Trigonal Cd2Hg3S2Te3 from first principles

The starting structure is that of HgTe (F-43m), with 2/5 of the Te replaced by S and 2/5 of the Hg replaced by Cd in one ordered arrangement.

We optimised the atoms and lattice with plane-wave r2SCAN in our DFT code, keeping the symmetry. For comparison we relaxed it with PBEsol (our DFT code) and the machine-learned potential PET-OMAD-S+D3(BJ).

Computing times, on virtual CPUs of a shared AMD EPYC server
Method | k-points | One run
r2SCAN (our DFT code) | 6×6×6 | 2 min on 1 CPU
PBEsol (our DFT code) | 6×6×6 | 73 s on 1 CPU
r2SCAN+rVV10 (our DFT code) | 6×6×6 | 79 s on 1 CPU
HLE17 (VASP) | 6×6×6 | not given
PBE0 (VASP) | 3×3×3 | not given
HSE06 (VASP) | 3×3×3 | not given
PET-OMAD-S+D3(BJ) | n/a | under 1 s on 1 CPU
One run is the wall time to compute the 10-atom cell from scratch, at fixed geometry with those k-points, plus any analysis of its bands, orbitals and charges, which differs between methods.

The formation energy's elemental references include the S8 molecule.

The crystal is trigonal, R3m (No. 160, hexagonal axes), with a = 4.459 Å, c = 54.567 Å. Its sites are S 3a (0, 0, 0.0544), 3a (0, 0, 0.4464); Cd 3a (0, 0, 0.0080), 3a (0, 0, 0.3997); Te 3a (0, 0, 0.8443), 3a (0, 0, 0.2494), 3a (0, 0, 0.6547); Hg 3a (0, 0, 0.7921), 3a (0, 0, 0.1979), 3a (0, 0, 0.6032).

Property | Method and value
Formation energy (eV/atom) | r2SCAN gives −0.369, PBEsol gives −0.271, PET-OMAD-S+D3(BJ) gives −0.220
Volume per atom (Å³) | r2SCAN gives 31.31, PBEsol gives 30.43, PET-OMAD-S+D3(BJ) gives 29.42
Bulk modulus (GPa) | PET-OMAD-S+D3(BJ) gives 50
Highest TO phonon at Γ (cm⁻¹) | r2SCAN gives 280, PBEsol gives 278, PET-OMAD-S+D3(BJ) gives 290

It has no band gap in r2SCAN. PBE0 typically makes a semiconductor's gap 0.5 eV too wide. The hybrid PBE0 in the program VASP disagrees on the band gap, giving 0.39 eV.

At 0 K, r2SCAN finds no imaginary vibration at the zone centre, though PET-OMAD-S+D3(BJ) finds a vibration that is very soft or unstable.